Relaxed structures: Sn2GePb5

Biaxial strain was applied to Sn2GePb5 in the (001) plane. Positive strain is tensile. Indices refer to the conventional cell of the ordered crystal (Pmm2). The atoms and the rest of the lattice relaxed, so that the only stress is the imposed one.

Sn2GePb5 (Pmm2), +1% biaxial strain in the (001) plane, relaxed in PBEsol (GPAW):
{"group": "Pmm2", "cell": {"a": 4.696, "b": 9.508, "c": 6.624}, "sites": [["Ge", "1a", 0, 0, 0.4926], ["Pb", "1d", 0.5, 0.5, 0.2449], ["Pb", "2g", 0, 0.2367, 0.7337], ["Pb", "2h", 0.5, 0.2375, 0.0054], ["Sn", "1b", 0, 0.5, 0.5039], ["Sn", "1c", 0.5, 0, 0.2803]]}

Sn2GePb5 (Pmm2), +2% biaxial strain in the (001) plane, relaxed in PBEsol (GPAW):
{"group": "Pmm2", "cell": {"a": 4.743, "b": 9.602, "c": 6.535}, "sites": [["Ge", "1a", 0, 0, 0.4925], ["Pb", "1d", 0.5, 0.5, 0.2452], ["Pb", "2g", 0, 0.2368, 0.7337], ["Pb", "2h", 0.5, 0.2379, 0.0053], ["Sn", "1b", 0, 0.5, 0.5041], ["Sn", "1c", 0.5, 0, 0.2802]]}

Sn2GePb5 (Pmm2), +3% biaxial strain in the (001) plane, relaxed in PBEsol (GPAW):
{"group": "Pmm2", "cell": {"a": 4.789, "b": 9.696, "c": 6.447}, "sites": [["Ge", "1a", 0, 0, 0.4923], ["Pb", "1d", 0.5, 0.5, 0.2456], ["Pb", "2g", 0, 0.2368, 0.7337], ["Pb", "2h", 0.5, 0.2383, 0.0052], ["Sn", "1b", 0, 0.5, 0.5042], ["Sn", "1c", 0.5, 0, 0.2801]]}

Sn2GePb5 (Pmm2), +3% biaxial strain in the (001) plane, other dimensions held, relaxed in PBEsol (GPAW):
{"group": "Pmm2", "cell": {"a": 4.789, "b": 9.696, "c": 6.71}, "sites": [["Ge", "1a", 0, 0, 0.4928], ["Pb", "1d", 0.5, 0.5, 0.246], ["Pb", "2g", 0, 0.2366, 0.7339], ["Pb", "2h", 0.5, 0.238, 0.0053], ["Sn", "1b", 0, 0.5, 0.5036], ["Sn", "1c", 0.5, 0, 0.2791]]}
